Crystal record: KCd2Hg2As3 (R-3m)

KCd2Hg2As3 was built from KCd2Zn2As3 (R-3m) by replacing Zn by Hg.

How was it computed?
VASP relaxed the cell in r2SCAN, with PBE PAW potentials (K_sv, As, Cd, Hg), a 500 eV cutoff, Gaussian smearing of 0.1 eV. A copy was also relaxed with PBEsol (VASP) and the machine-learned potential MACE-MPA-0.

Computing times, on virtual CPUs of a shared Intel Xeon server
Method | k-points | One run
r2SCAN (VASP) | 10×10×10 | 6.8 min on 16 CPUs
PBEsol (VASP) | 10×10×10 | 2.7 min on 8 CPUs
r2SCAN-L (VASP) | 10×10×10 | 22 min on 12 CPUs
MACE-MPA-0 | n/a | under 1 s on 1 CPU
One run is the wall time to compute the 8-atom cell from scratch, at fixed geometry with those k-points, plus any analysis of its bands, orbitals and charges, which differs between methods.

A machine-learned potential finds that this structure, once disturbed, distorts and gains at least 5 meV per atom. The density of states is a broadened average over interpolated bands, and can be 20% or more from the value at the Fermi level itself.

Where are the atoms?
The crystal is trigonal (R-3m). Its primitive cell in fractional coordinates:
a, b, c = 4.513, 4.513, 12.543 Å; α, β, γ = 100.37°, 90°, 120°
K 0 0 0
Hg 0.5959 0.1918 0.7877
Hg 0.4041 0.8082 0.2123
As 0.5 0 0.5
As 0.7286 0.4573 0.1859
As 0.2714 0.5427 0.8141
Cd 0.802 0.604 0.406
Cd 0.198 0.396 0.594

What is known of its stability?
At 0 K, MACE-MPA-0 finds a vibration that is very soft or unstable.

What does the calculation predict?
Property | r2SCAN | PBEsol | MACE-MPA-0
Formation energy (eV/atom) | −0.227 | −0.132 | −0.145
Volume per atom (Å³) | 27.06 | 26.23 | 27.81
Bulk modulus (GPa) | n/a | n/a | 24
Density of states at E_F (states/eV per atom) | 0.04 | 0.06 | n/a

It has no band gap in r2SCAN, and the states at the Fermi level are mainly As p.